Magnetic moments of Na2ZnMnF7 (Imma)

The starting structure is that of Na2NiVF7 (Imma), with V replaced by Mn, and Ni replaced by Zn.

Method
VASP relaxed the atoms and the lattice in PBE+U, with PBE PAW potentials (F, Na_pv, Mn_pv, Zn), a 520 eV cutoff, Gaussian smearing of 0.05 eV, U = 3.9 eV on Mn d and 4×4×4 k-points along the computed cell's own vectors. r2SCAN was run once at that geometry, with no U, from the same starting spins. The spins are collinear and spin–orbit coupling is left out, so no moment has an orbital part. An atom's moment is the part within a sphere round it, so the atoms' moments needn't add up to the cell's. In a test, such moments on V to Ni lay typically 0.2 to 0.4 μB from measured ordered moments. In a test, a search of spin orders like the one below ended with antiparallel spins for three in four known antiferromagnets, and with parallel ones for seven in eight ferromagnets.

Computing times, on virtual CPUs of a shared Intel Xeon server
Method | k-points | Work | Runs | Total CPU time
PBE+U (VASP) | 4×4×4 | 1 cell of 22 atoms, relaxed | 3 | 1.9 h
r2SCAN (VASP) | 4×4×4 | 1 cell of 22 atoms, fixed geometry | 1 | 91 min
A total includes any relaxation, mostly from another method's geometry, and further runs for band edges, spin states, other properties or references, whose cells and meshes can differ.

The PBE+U formation energy is against the pure elements, each relaxed by the same method but with no U on Mn. It includes the fitted corrections of Wang et al. (2021) that the Materials Project uses: −0.462 eV for each F and −1.668 eV for each Mn. In a test on known compounds, such values lay typically 0.05 eV per atom from measured enthalpies, and over 0.18 in one case of ten. It doesn't show whether the crystal is stable against other compounds.

Results
Property | Method and value
Net spin moment of the 22-atom cell | PBE+U gives 8.00 μB, r2SCAN gives 8.00 μB
Formation energy | PBE+U gives −2.833 eV/atom
Volume | PBE+U gives 13.36 Å³ per atom

In PBE+U the state given has parallel spins, and a gap at the computed k-points. Its spins started with sizes of 5 μB on Mn. The crystal was first relaxed from a start with parallel spins, and one other pattern of signs was then tried at that geometry. The first state is the one given. The other had antiparallel spins that cancel, and lay within 1 meV per atom of Mn of it, above or below. So small a difference leaves the true order open. The relaxation kept the symmetry of the atoms and their starting spins. Any distortions of under 0.02 Å were then averaged out.

Structure
The crystal is orthorhombic, Imma (No. 74), with a = 7.232 Å, b = 10.500 Å, c = 7.740 Å. These and the sites are of the conventional cell, and the computed one has 22 atoms.

Element | Site | Position | Spin moment in PBE+U (μB) | Spin moment in r2SCAN (μB)
F | 4e | 0, 1/4, 0.1467 | −0.01 | −0.01
F | 8h | 0, 0.0969, 0.7398 | 0.05 | 0.06
F | 16j | 0.3068, 0.1137, 0.0646 | −0.01 | 0.00
Na | 4d | 1/4, 1/4, 3/4 | 0.00 | 0.00
Na | 4a | 0, 0, 0 | 0.00 | 0.00
Mn | 4b | 0, 0, 1/2 | 3.83 | 3.75
Zn | 4c | 1/4, 1/4, 1/4 | 0.00 | 0.00